Computed properties of Si3GeC2O2S2 (P1)

This crystal was derived from Ge2COS (Cc; itself made from Si2N2O by substitution) by replacing 75% of the Ge by Si in an ordered pattern.

How was it computed?
PBE: plane-wave DFT (GPAW), gave the structure
G0W0@PBE: many-body GW (VASP), at the PBE geometry
MACE-MPA-0: machine-learned potential, relaxed for itself

Computing times, on virtual CPUs of a shared server
Method | k-points | One run
PBE (GPAW) | 5×5×5 | 2.5 min on 4 CPUs
LAK (VASP) | 5×5×5 | not given
r2SCAN0 (VASP) | 3×3×3 | not given
G0W0@PBE (VASP) | 2×2×2 | not given
MACE-MPA-0 | n/a | under 1 s on 1 CPU
One run is the wall time to compute the 10-atom cell from scratch, at fixed geometry with those k-points, plus any analysis of its bands, orbitals and charges, which differs between methods.

The G0W0@PBE gap is rough, as its k-mesh is coarse. The formation energy's elemental references include diamond-cubic C and the S8 molecule.

Where are the atoms?
data_Si3GeC2O2S2
_symmetry_space_group_name_H-M 'P1'
_symmetry_Int_Tables_number 1
_cell_length_a 5.585
_cell_length_b 5.684
_cell_length_c 5.729
_cell_angle_alpha 67.17
_cell_angle_beta 87.73
_cell_angle_gamma 87.55
loop_
_atom_site_label
_atom_site_fract_x
_atom_site_fract_y
_atom_site_fract_z
C1 0.6112 0.9348 0.67
C2 0.1317 0.68 0.9132
O1 0.2007 0.2227 0.7779
O2 0.7026 0.757 0.2524
S1 0.1327 0.0459 0.3359
S2 0.6365 0.3244 0.0324
Si1 0.2926 0.962 0.7243
Si2 0.7375 0.9762 0.3675
Ge1 0.7964 0.7325 0.9507
Si3 0.2436 0.3647 0.9757

What is known of its stability?
At 0 K, MACE-MPA-0 finds no imaginary vibration in a supercell of 80 atoms. Its PBE energy of mixing from Ge2COS and Si2COS in the Cc structure is +5 meV/atom.

What does the calculation predict?
Method | Band gap (eV) | Formation energy (eV/atom) | Volume per atom (Å³) | Bulk modulus (GPa)
PBE | 2.29 | −0.633 | 16.74 | n/a
G0W0@PBE | 3.59 | n/a | n/a | n/a
MACE-MPA-0 | n/a | −0.711 | 16.63 | 44

In PBE the gap is indirect.